Computed properties of Pt3ZnS5O (Amm2)

This crystal was modelled from Pt3ZnO6 (Cmmm) by replacing 83.3% of the O by S in an ordered pattern.

The DFT code relaxed the cell in PBE, with the DFT code's soft PAW datasets, plane waves to 420 eV, Gaussian smearing of 0.1 eV. A copy was also relaxed with the machine-learned potential SevenNet-0.

Computing times, on virtual CPUs of a shared Intel Xeon (Granite Rapids) server
Method | k-points | One run
PBE | 6×6×10 | 5.6 min on 1 CPU
r2SCAN | 6×6×10 | 4.9 min on 1 CPU
SevenNet-0 | n/a | under 1 s on 1 CPU
One run is the wall time to compute the 10-atom cell from scratch, at fixed geometry with those k-points, plus any analysis of its bands, orbitals and charges, which differs between methods.

An atom moved by 1.0 Å as the cell relaxed, so its bonds may not be those that it was built with. The density of states is a broadened average over interpolated bands, and can be 20% or more from the value at the Fermi level itself. The formation energy's elemental references include the S8 molecule.

The crystal is orthorhombic (Amm2). Its primitive cell in extended XYZ format, in Å:
10
Lattice="4.087 -6.1526 0 4.087 6.1526 0 0 0 3.6225" pbc="T T T"
S 1.719 1.427 0
S 6.438 -1.663 0
S 1.736 -1.663 0
S 6.455 1.427 0
S 4.087 -2.111 1.811
O 4.087 2.032 1.811
Zn 4.087 1.001 0
Pt 6.092 2.947 1.811
Pt 4.087 5.962 0
Pt 2.082 2.947 1.811

At 0 K, SevenNet-0 finds it unstable, with imaginary vibration at the zone centre (down to 49i cm⁻¹).

Property | PBE | SevenNet-0
Formation energy (eV/atom) | −0.367 | −0.337
Volume per atom (Å³) | 18.22 | 18.12
Density of states within 0.4 eV of E_F (states/eV per atom) | 0.24 | n/a

It has no band gap in PBE, and the states at the Fermi level are mainly S p and Pt d.